Relaxed structures: HfTiNb2Ge2

In HfTiNb2Ge2, a fraction x of the Hf atoms was replaced by Zr. Every composition used one cell of 12 atoms with 2 of these sites, and the atoms and the lattice relaxed.

HfTiNb2Ge2 (Fmm2), relaxed in r2SCAN (VASP) (doubtful: the k-mesh, or the interpolation on it, may be too coarse):
{"group": "Fmm2", "cell": {"a": 5.381, "b": 5.392, "c": 14.562}, "sites": [["Ge", "4a", 0, 0, 0.5379], ["Ge", "4a", 0, 0, 0.8164], ["Hf", "4a", 0, 0, 0.0001], ["Nb", "8b", 0.25, 0.25, 0.1785], ["Ti", "4a", 0, 0, 0.3524]]}

HfTiNb2Ge2 (Fmm2), relaxed in PBEsol (Quantum ESPRESSO) (doubtful: the k-mesh, or the interpolation on it, may be too coarse):
{"group": "Fmm2", "cell": {"a": 5.343, "b": 5.354, "c": 14.477}, "sites": [["Ge", "4a", 0, 0, 0.538], ["Ge", "4a", 0, 0, 0.8162], ["Hf", "4a", 0, 0, 0.0001], ["Nb", "8b", 0.25, 0.25, 0.1785], ["Ti", "4a", 0, 0, 0.3526]]}

ZrTiNb2Ge2 (Fmm2), relaxed in r2SCAN (VASP) (doubtful: the k-mesh, or the interpolation on it, may be too coarse):
{"group": "Fmm2", "cell": {"a": 5.397, "b": 5.408, "c": 14.67}, "sites": [["Ge", "4a", 0, 0, 0.539], ["Ge", "4a", 0, 0, 0.8154], ["Nb", "8b", 0.25, 0.25, 0.1789], ["Ti", "4a", 0, 0, 0.352], ["Zr", "4a", 0, 0, 0.9995]]}

ZrTiNb2Ge2 (Fmm2), relaxed in PBEsol (Quantum ESPRESSO) (doubtful: the k-mesh, or the interpolation on it, may be too coarse):
{"group": "Fmm2", "cell": {"a": 5.352, "b": 5.363, "c": 14.564}, "sites": [["Ge", "4a", 0, 0, 0.5387], ["Ge", "4a", 0, 0, 0.8155], ["Nb", "8b", 0.25, 0.25, 0.1788], ["Ti", "4a", 0, 0, 0.3524], ["Zr", "4a", 0, 0, 0.9995]]}
